Relaxed structures: BaZn2As2

Films of BaZn2As2 with (010) faces were cut to different thicknesses. Each has the bulk's composition, and bare surfaces. The in-plane lattice was held at the bulk's, and all atoms relaxed.

BaZn2As2 (Pnma), relaxed in LDA (GPAW):
{"group": "Pnma", "cell": {"a": 9.734, "b": 4.19, "c": 10.648}, "sites": [["As", "4c", 0.023, 0.75, 0.3413], ["As", "4c", 0.1471, 0.75, 0.9591], ["Ba", "4c", 0.2463, 0.25, 0.1725], ["Zn", "4c", 0.0485, 0.25, 0.8801], ["Zn", "4c", 0.0992, 0.25, 0.4498]]}

The (010) surface of BaZn2As2 (Pnma), 4.2 Å film, relaxed in LDA (GPAW):
20
Lattice="10.6487 0 0 0 9.7334 0 0 0 15.0945" pbc="T T F"
As 4.929 3.584 6.241
As 0.395 8.451 6.241
Ba 2.017 2.468 6.488
Ba 3.308 7.335 6.488
Zn 5.112 1.216 6.678
As 9.017 4.563 6.669
Zn 0.212 6.083 6.678
As 6.956 9.43 6.669
Zn 9.274 0.209 6.905
Zn 6.699 5.075 6.905
Zn 3.95 4.658 8.189
Zn 1.375 9.525 8.189
As 3.692 0.304 8.426
Zn 10.437 3.651 8.417
As 1.632 5.17 8.426
Zn 5.537 8.517 8.417
Ba 7.341 2.399 8.606
Ba 8.632 7.266 8.606
As 10.254 1.283 8.853
As 5.719 6.15 8.853

The (010) surface of BaZn2As2 (Pnma), 6.3 Å film, relaxed in LDA (GPAW):
30
Lattice="10.6487 0 0 0 9.7334 0 0 0 17.189" pbc="T T F"
As 4.766 3.603 6.346
As 0.558 8.469 6.346
As 9.136 4.495 6.38
As 6.837 9.362 6.38
Ba 1.732 2.48 6.544
Ba 3.592 7.346 6.544
Zn 9.199 0.086 6.683
Zn 5.111 1.261 6.668
Zn 6.775 4.953 6.683
Zn 0.213 6.127 6.668
As 3.64 0.321 8.594
As 10.239 1.349 8.594
Ba 7.35 2.386 8.594
Zn 10.047 4.036 8.594
Zn 4.083 4.302 8.594
As 1.685 5.187 8.594
As 5.735 6.216 8.594
Ba 8.623 7.253 8.594
Zn 5.926 8.903 8.594
Zn 1.242 9.169 8.594
Zn 9.199 0.086 10.506
Zn 5.111 1.261 10.521
Zn 6.775 4.953 10.506
Zn 0.213 6.127 10.521
Ba 1.732 2.48 10.645
Ba 3.592 7.346 10.645
As 4.766 3.603 10.843
As 9.136 4.495 10.809
As 0.558 8.469 10.843
As 6.837 9.362 10.809

The (010) surface of BaZn2As2 (Pnma), 8.4 Å film, relaxed in LDA (GPAW):
40
Lattice="10.6487 0 0 0 9.7334 0 0 0 19.2834" pbc="T T F"
As 4.804 3.663 6.332
As 0.52 8.53 6.332
Ba 1.764 2.435 6.518
As 9.112 4.555 6.544
Ba 3.56 7.301 6.518
As 6.862 9.422 6.544
Zn 5.121 1.309 6.636
Zn 0.204 6.176 6.636
Zn 9.204 0.183 6.752
Zn 6.769 5.049 6.752
As 3.615 0.269 8.42
As 1.71 5.136 8.42
As 10.243 1.465 8.617
Ba 7.283 2.45 8.643
Zn 4.095 4.39 8.556
As 5.73 6.331 8.617
Ba 8.69 7.317 8.643
Zn 1.229 9.257 8.556
Zn 10.117 3.988 8.705
Zn 5.856 8.855 8.705
Zn 4.793 0.878 10.578
Ba 1.958 2.417 10.64
Zn 0.532 5.745 10.578
Ba 3.366 7.284 10.64
Zn 9.42 0.477 10.727
As 4.918 3.402 10.666
Zn 6.553 5.343 10.727
As 0.406 8.269 10.666
As 8.939 4.598 10.864
As 7.034 9.465 10.864
Zn 3.88 4.684 12.532
Zn 1.444 9.551 12.532
Zn 10.445 3.558 12.648
Zn 5.528 8.424 12.648
As 3.787 0.311 12.74
As 1.537 5.178 12.74
Ba 7.088 2.432 12.765
Ba 8.885 7.299 12.765
As 10.129 1.203 12.952
As 5.844 6.07 12.952
